Relaxed structures: TiAl2

One point defect at a time was put into TiAl2: Ti-on-Al antisite (next to 8 Al and 4 Ti); C interstitial. The perfect cell has 24 atoms. Its lattice was held, and the atoms relaxed.

TiAl2 (I41/amd), relaxed in PBE (VASP):
{"group": "I4_1/amd", "origin": 2, "cell": {"a": 3.967, "c": 24.324}, "sites": [["Al", "8e", 0, 0.25, 0.1251], ["Al", "8e", 0, 0.25, 0.2885], ["Ti", "8e", 0, 0.25, 0.797]]}

A neutral Ti-on-Al antisite (next to 8 Al and 4 Ti) in TiAl2 (I41/amd), 24-atom cell, relaxed in PBE (VASP):
24
Lattice="-3.9672 3.9672 0 -3.9672 -3.9672 0 -1.9836 -1.9836 12.1622" pbc="T T T"
Al -3.965 -1.984 0.012
Al -5.952 0.001 0.012
Al -1.982 -0.001 0.012
Al -3.97 1.984 0.012
Ti -3.967 -3.967 1.919
Ti -3.967 0 1.919
Al -5.951 -1.984 2.097
Al -1.984 -1.984 2.098
Al -5.981 0.001 4.017
Al -1.954 -0.001 4.017
Ti -3.968 -1.936 4.122
Ti -3.966 1.936 4.122
Ti -3.967 -3.967 6.049
Al -5.951 -1.984 6.068
Al -1.984 -1.984 6.067
Al -3.967 0 6.081
Ti -7.935 -1.996 8.016
Ti -3.967 -1.972 8.016
Al -5.897 -3.967 8.146
Al -6.004 -0.001 8.146
Al -3.967 -3.967 10.061
Al -3.967 0 10.05
Ti -5.951 -1.984 10.282
Ti -1.984 -1.984 10.282

A neutral C interstitial in TiAl2 (I41/amd), 24-atom cell, relaxed in PBE (VASP):
25
Lattice="-3.9672 3.9672 0 -3.9672 -3.9672 0 -1.9836 -1.9836 12.1622" pbc="T T T"
Al -4.045 -1.983 0.018
Al -6.036 -0.001 0.019
Al -2.057 0.001 0.019
Al -4.048 1.983 0.018
Ti -4.047 -3.967 1.897
Ti -4.047 0 1.891
Al -6.03 -1.984 2.113
Al -2.063 -1.984 2.094
Al -6.03 0.018 3.957
Al -2.063 -0.018 3.957
Ti -4.082 -1.984 4.175
Ti -4.011 1.984 4.175
Al -4.047 -3.967 6.026
Al -2.063 -1.984 5.972
Al -4.047 0 6.027
Al -6.03 -1.984 6.061
Ti -8.089 -1.983 7.922
Ti -3.971 -1.984 7.922
C -6.03 -1.984 8.105
Al -6.031 -4.012 8.201
Al -6.029 0.045 8.201
Al -4.047 -3.967 10.117
Al -4.047 0 10.118
Ti -6.03 -1.984 10.301
Ti -2.063 -1.984 10.288
